Crystal record: Ag3TlGa2Se6 (C2/m)

Ag3TlGa2Se6 was built from AgInSe2 (R-3m) by replacing 66.7% of the In by Ga in an ordered pattern, then replacing In by Tl.

The geometry is from r2SCAN (VASP, 450 eV cutoff) under symmetry constraints. Single-point runs followed with the hybrid HSE06 (VASP). Values from PBEsol (VASP) follow a separate relaxation.

Computing times, on virtual CPUs of a shared Intel Xeon server
Method | k-points | One run
r2SCAN (VASP) | 6×6×5 | 3.9 min on 6 CPUs
PBEsol (VASP) | 6×6×5 | 4.2 min on 2 CPUs
HSE06 (VASP) | 6×6×6 | 2.4 h on 16 CPUs
One run is the wall time to compute the 12-atom cell from scratch, at fixed geometry with those k-points, plus any analysis of its bands, orbitals and charges, which differs between methods. HSE06 (VASP) takes its exact exchange from every second k-point along each axis.

HSE06 tends to make a metal's bands too wide and its moments too large, so a GGA is often nearer to measurement. The density of states is a broadened average over interpolated bands, and can be 20% or more from the value at the Fermi level itself.

The crystal is monoclinic (C2/m). Its primitive cell in fractional coordinates:
a, b, c = 6.781, 6.784, 6.886 Å; α, β, γ = 100.05°, 69.56°, 119.98°
Se 0.6177 0.6982 0.2639
Se 0.8833 0.3333 0.2582
Se 0.2528 0.9685 0.2639
Se 0.0805 0.6982 0.7361
Se 0.45 0.3333 0.7418
Se 0.7157 0.9685 0.7361
Ag 0.0114 0.0228 0
Ag 0.3219 0.6438 0
Ag 0.6667 0.3333 0
Ga 0.4935 0.9871 0.5
Ga 0.8398 0.6796 0.5
Tl 0.1667 0.3333 0.5

Method | Formation energy (eV/atom) | Volume per atom (Å³) | Density of states within 0.4 eV of E_F (states/eV per atom)
r2SCAN | −0.302 | 21.42 | 0.38
HSE06 | n/a | n/a | 0.31
PBEsol | −0.237 | 20.70 | 0.41

It has no band gap in r2SCAN, and the states at the Fermi level are mainly Se p and Ag d. It has none in HSE06 either. BEEF-vdW in the program VASP disagrees on the volume per atom, giving 22.99 Å³. GAM in the program VASP has no result, as its relaxation didn't settle in 14 steps.

At 0 K, the machine-learned potential PET-OMAD-S finds no imaginary vibration at the zone centre.